Relaxed structures: InAl3N2As2

Hydrostatic pressure was applied to InAl3N2As2. The atoms and the lattice relaxed at each pressure.

InAl3N2As2 (Cm), relaxed in PBEsol (VASP):
{"group": "Cm", "cell": {"a": 12.615, "b": 3.736, "c": 6.283, "beta": 114.08}, "sites": [["Al", "2a", 0.0235, 0.5, 0.906], ["Al", "2a", 0.2501, 0.5, 0.3625], ["Al", "2a", 0.2524, 0, 0.9474], ["As", "2a", 0.1923, 0, 0.5151], ["As", "2a", 0.4488, 0.5, 0.6575], ["In", "2a", 0.4757, 0.5, 0.2705], ["N", "2a", 0.1981, 0.5, 0.0327], ["N", "2a", 0.4192, 0, 0.0684]]}

InAl3N2As2 (Cm), at 1.5 GPa, relaxed in r2SCAN (VASP):
{"group": "Cm", "cell": {"a": 12.691, "b": 3.721, "c": 6.251, "beta": 114.87}, "sites": [["Al", "2a", 0.2471, 0.5, 0.0546], ["Al", "2a", 0.2494, 0, 0.6329], ["Al", "2a", 0.4771, 0, 0.095], ["As", "2a", 0.0508, 0, 0.3436], ["As", "2a", 0.3085, 0.5, 0.4867], ["In", "2a", 0.0245, 0, 0.7287], ["N", "2a", 0.0811, 0.5, 0.9336], ["N", "2a", 0.3016, 0, 0.965]]}

InAl3N2As2 (Cm), at 1.5 GPa, relaxed in PBEsol (VASP):
{"group": "Cm", "cell": {"a": 12.532, "b": 3.719, "c": 6.252, "beta": 113.88}, "sites": [["Al", "2a", 0.0239, 0.5, 0.9063], ["Al", "2a", 0.2503, 0.5, 0.3619], ["Al", "2a", 0.2519, 0, 0.9471], ["As", "2a", 0.1924, 0, 0.5155], ["As", "2a", 0.4486, 0.5, 0.6582], ["In", "2a", 0.4756, 0.5, 0.2704], ["N", "2a", 0.1982, 0.5, 0.0319], ["N", "2a", 0.4191, 0, 0.0686]]}

InAl3N2As2 (Cm), at 3 GPa, relaxed in r2SCAN (VASP):
{"group": "Cm", "cell": {"a": 12.619, "b": 3.706, "c": 6.221, "beta": 114.72}, "sites": [["Al", "2a", 0.0233, 0.5, 0.9054], ["Al", "2a", 0.2508, 0.5, 0.3669], ["Al", "2a", 0.2525, 0, 0.9453], ["As", "2a", 0.1916, 0, 0.5137], ["As", "2a", 0.4493, 0.5, 0.6569], ["In", "2a", 0.4754, 0.5, 0.2709], ["N", "2a", 0.1985, 0.5, 0.0344], ["N", "2a", 0.4188, 0, 0.0665]]}

InAl3N2As2 (Cm), at 3 GPa, relaxed in PBEsol (VASP):
{"group": "Cm", "cell": {"a": 12.448, "b": 3.702, "c": 6.217, "beta": 113.55}, "sites": [["Al", "2a", 0.0244, 0.5, 0.9065], ["Al", "2a", 0.2504, 0.5, 0.361], ["Al", "2a", 0.2519, 0, 0.9468], ["As", "2a", 0.1923, 0, 0.5158], ["As", "2a", 0.4479, 0.5, 0.6593], ["In", "2a", 0.4755, 0.5, 0.2708], ["N", "2a", 0.1985, 0.5, 0.0307], ["N", "2a", 0.4192, 0, 0.0693]]}

InAl3N2As2 (Cm), at 6 GPa, relaxed in r2SCAN (VASP):
{"group": "Cm", "cell": {"a": 12.485, "b": 3.677, "c": 6.169, "beta": 114.45}, "sites": [["Al", "2a", 0.0239, 0.5, 0.9063], ["Al", "2a", 0.2512, 0.5, 0.3664], ["Al", "2a", 0.2516, 0, 0.9448], ["As", "2a", 0.1917, 0, 0.5142], ["As", "2a", 0.4494, 0.5, 0.6581], ["In", "2a", 0.4751, 0.5, 0.2705], ["N", "2a", 0.1987, 0.5, 0.0332], ["N", "2a", 0.4185, 0, 0.0666]]}

InAl3N2As2 (Cm), at 6 GPa, relaxed in PBEsol (VASP):
{"group": "Cm", "cell": {"a": 12.267, "b": 3.672, "c": 6.15, "beta": 112.62}, "sites": [["Al", "2a", 0.0258, 0.5, 0.9058], ["Al", "2a", 0.2499, 0.5, 0.3575], ["Al", "2a", 0.2525, 0, 0.946], ["As", "2a", 0.1921, 0, 0.5161], ["As", "2a", 0.4451, 0.5, 0.6622], ["In", "2a", 0.4754, 0.5, 0.273], ["N", "2a", 0.199, 0.5, 0.0274], ["N", "2a", 0.4201, 0, 0.0719]]}
